Mo2Co5Ni (Amm2)

Mo2Co5Ni was modelled from MoCo3 (P63/mmc) by replacing 16.7% of the Co by Rh in an ordered pattern, then replacing Rh by Ni.

The geometry is from PBEsol (our DFT code, 420 eV cutoff) under symmetry constraints. Single-point runs followed with the hybrid HSE06 (our DFT code). Values from the machine-learned potential SevenNet-l3i5 follow a separate relaxation.

Computing times, on virtual CPUs of a shared AMD EPYC server
Method | k-points | One run
PBEsol (our DFT code) | 9×9×10 | 2.2 min on 2 CPUs
r2SCAN (VASP) | 9×9×10 | not given
HSE06 (our DFT code) | 7×7×8 | 2.4 min on 12 CPUs
HSE03 (our DFT code) | 7×7×8 | 1.9 min on 12 CPUs
SevenNet-l3i5 | n/a | under 1 s on 1 CPU
One run is the wall time to compute the 8-atom cell from scratch, at fixed geometry with those k-points, plus any analysis of its bands, orbitals and charges, which differs between methods.

HSE06 tends to make a metal's bands too wide and its moments too large, so a GGA is often nearer to measurement. The density of states is a broadened average over interpolated bands, and can be 20% or more from the value at the Fermi level itself. The spins were started parallel, and another order may lie lower.

Property | Method and value
Formation energy (eV/atom) | PBEsol gives −0.097, SevenNet-l3i5 gives −0.101
Spin moment per atom (μB) | PBEsol gives 0.11, HSE06 gives 0.69
Volume per atom (Å³) | PBEsol gives 11.12, SevenNet-l3i5 gives 11.62
Bulk modulus (GPa) | SevenNet-l3i5 gives 245
Density of states at E_F (states/eV per atom) | PBEsol gives 0.89, HSE06 gives 0.42

It has no band gap in PBEsol, and the states at the Fermi level are mainly Co d. It has none in HSE06 or HSE03 either.

At 0 K, SevenNet-l3i5 finds no imaginary vibration in a supercell of 64 atoms.

The crystal is orthorhombic (Amm2). Its primitive cell in JSON:
{"lattice_angstrom": [[0.0, 0.0, 5.0642], [4.3498, 0.0, -2.5321], [0.0, 4.04, 0.0]], "species": ["Ni", "Co", "Co", "Co", "Co", "Co", "Mo", "Mo"], "fractional": [[0.8375, 0.6749, 0.25], [0.162, 0.324, 0.75], [0.1611, 0.8362, 0.75], [0.8409, 0.165, 0.25], [0.324, 0.165, 0.25], [0.6751, 0.8362, 0.75], [0.3363, 0.6727, 0.25], [0.6631, 0.3261, 0.75]]}